Relaxed structures: Sb2S3

A uniaxial stress strained Sb2S3 along [010]. Positive strain is tensile. The atoms and the rest of the lattice relaxed, so that the only stress is the imposed one.

Sb2S3 (Pnma), -1.5% uniaxial strain along [010], relaxed in PBE+D3(BJ):
{"group": "Pnma", "cell": {"a": 11.225, "b": 3.788, "c": 10.991}, "sites": [["S", "4c", 0.0499, 0.75, 0.3729], ["S", "4c", 0.126, 0.25, 0.9431], ["S", "4c", 0.2116, 0.75, 0.6946], ["Sb", "4c", 0.0227, 0.75, 0.8266], ["Sb", "4c", 0.1539, 0.25, 0.5348]]}

Sb2S3 (Pnma), -0.75% uniaxial strain along [010], relaxed in PBE+D3(BJ):
{"group": "Pnma", "cell": {"a": 11.202, "b": 3.817, "c": 10.959}, "sites": [["S", "4c", 0.0502, 0.75, 0.3729], ["S", "4c", 0.1253, 0.25, 0.9422], ["S", "4c", 0.2114, 0.75, 0.6942], ["Sb", "4c", 0.022, 0.75, 0.8265], ["Sb", "4c", 0.1541, 0.25, 0.5346]]}

Sb2S3 (Pnma), +0.75% uniaxial strain along [010], relaxed in PBE+D3(BJ):
{"group": "Pnma", "cell": {"a": 11.153, "b": 3.875, "c": 10.895}, "sites": [["S", "4c", 0.0509, 0.75, 0.373], ["S", "4c", 0.124, 0.25, 0.9406], ["S", "4c", 0.2111, 0.75, 0.6934], ["Sb", "4c", 0.0204, 0.75, 0.8264], ["Sb", "4c", 0.1543, 0.25, 0.5345]]}

Sb2S3 (Pnma), +1.5% uniaxial strain along [010], relaxed in PBE+D3(BJ):
{"group": "Pnma", "cell": {"a": 11.128, "b": 3.903, "c": 10.863}, "sites": [["S", "4c", 0.0513, 0.75, 0.3731], ["S", "4c", 0.1232, 0.25, 0.9398], ["S", "4c", 0.2108, 0.75, 0.6931], ["Sb", "4c", 0.0196, 0.75, 0.8264], ["Sb", "4c", 0.1544, 0.25, 0.5345]]}

Sb2S3 (Pnma), +1.5% uniaxial strain along [010], other dimensions held, relaxed in PBE+D3(BJ):
{"group": "Pnma", "cell": {"a": 11.178, "b": 3.903, "c": 10.927}, "sites": [["S", "4c", 0.0512, 0.75, 0.3735], ["S", "4c", 0.1231, 0.25, 0.9397], ["S", "4c", 0.2101, 0.75, 0.6925], ["Sb", "4c", 0.0209, 0.75, 0.8263], ["Sb", "4c", 0.1534, 0.25, 0.5345]]}
